Computed properties of PbHg2MgTeS3 (P1)

PbHg2MgTeS3 was derived from CdHg2ZnTe4 (I-4; itself made from HgTe by substitution) by replacing Zn by Mg, then replacing Cd by Pb, then replacing 75% of the Te by S in an ordered pattern.

Structure relaxed by PBEsol in our DFT code. Also run on that structure: the hybrid HSE06 (VASP). Relaxed separately: the machine-learned potential PET-MAD-S 1.6.

Computing times, on virtual CPUs of a shared AMD EPYC server
Method | k-points | One run
PBEsol (our DFT code) | 6×6×6 | 2.5 min on 1 CPU
r2SCAN (our DFT code) | 6×6×6 | 2.1 min on 1 CPU
HSE06 (VASP) | 3×3×3 | not given
PET-MAD-S 1.6 | n/a | under 1 s on 1 CPU
One run is the wall time to compute the 8-atom cell from scratch, at fixed geometry with those k-points, plus any analysis of its bands, orbitals and charges, which differs between methods.

Spin-orbit coupling is left out of the properties listed below, though the crystal holds Hg, Pb and Te. The formation energy's elemental references include the S8 molecule.

Band gap (eV): PBEsol gives 1.46, HSE06 gives 2.29
Formation energy (eV/atom): PBEsol gives −0.463, PET-MAD-S 1.6 gives −0.579
Volume per atom (Å³): PBEsol gives 27.51, PET-MAD-S 1.6 gives 28.29
Mean static permittivity: PBEsol gives 16.7
Bulk modulus (GPa): PBEsol gives 29, PET-MAD-S 1.6 gives 32

In PBEsol the gap is indirect; the valence edge is mainly S p. The hybrid DD-RSH-CAM in our DFT code has no result, as it needs a permittivity, and no sound one was reached.

At 0 K, PBEsol finds no imaginary vibration at the zone centre.

data_PbHg2MgTeS3
_symmetry_space_group_name_H-M 'P1'
_symmetry_Int_Tables_number 1
_cell_length_a 5.995
_cell_length_b 6.003
_cell_length_c 7.036
_cell_angle_alpha 109.68
_cell_angle_beta 109.38
_cell_angle_gamma 94.05
loop_
_atom_site_label
_atom_site_fract_x
_atom_site_fract_y
_atom_site_fract_z
Mg1 0.226 0.778 0.4681
Pb1 0.4648 0.4498 0.067
S1 0.9406 0.3884 0.2473
Te1 0.5939 0.6218 0.7495
S2 0.3946 0.9245 0.2508
S3 0.0925 0.0844 0.7035
Hg1 0.0019 0.9763 0.0039
Hg2 0.7856 0.2768 0.5099